BaCaSn2O6 (Pm)

This crystal was modelled from BaCaTi2O6 (Pm; itself made from BaTiO3 by substitution) by replacing Ti by Sn.

How was it computed?
The geometry is from PBEsol (VASP, 520 eV cutoff) under symmetry constraints. Values from the machine-learned potential MACE-MPA-0 follow a separate relaxation.

Computing times, on virtual CPUs of a shared server
Method | k-points | One run
PBEsol (VASP) | 7×5×5 | 3.1 min on 4 CPUs
MACE-MPA-0 | n/a | under 1 s on 1 CPU
One run is the wall time to compute the 10-atom cell from scratch, at fixed geometry with those k-points, plus any analysis of its bands, orbitals and charges, which differs between methods.

A machine-learned potential finds that this structure, once disturbed, distorts and gains at least 30 meV per atom.

Where are the atoms?
The crystal is monoclinic (Pm). Its primitive cell in JSON:
{"lattice_angstrom": [[4.0981, 0.0, -0.0164], [0.0, 5.7811, 0.0], [-0.0462, 0.0, 5.7892]], "species": ["O", "O", "O", "O", "O", "O", "Ca", "Sn", "Sn", "Ba"], "fractional": [[0.4626, 0.2437, 0.2505], [0.9916, 0.0, 0.5378], [0.4626, 0.7563, 0.2505], [0.4734, 0.7554, 0.7619], [0.9909, 0.5, 0.0034], [0.4734, 0.2446, 0.7619], [0.1022, 0.0, 0.9754], [0.4976, 0.0, 0.5032], [0.4971, 0.5, 0.0067], [0.9908, 0.5, 0.5065]]}

Ca has 5 O at 2.43 to 2.58 Å; Sn has 6 O at 2.02 to 2.09 Å.

What does the calculation predict?
Method | Band gap (eV) | Formation energy (eV/atom) | Volume per atom (Å³) | Harmonic-mean electron mass (m_e)
PBEsol | 1.04 | −2.259 | 13.72 | 0.190
MACE-MPA-0 | n/a | −2.289 | 14.20 | n/a

In PBEsol the gap is indirect; the valence edge is mainly O p; the conduction edge is mainly Sn s and O s.

What is known of its stability?
At 0 K, MACE-MPA-0 finds it unstable, with imaginary vibration at the zone centre (down to 75i cm⁻¹).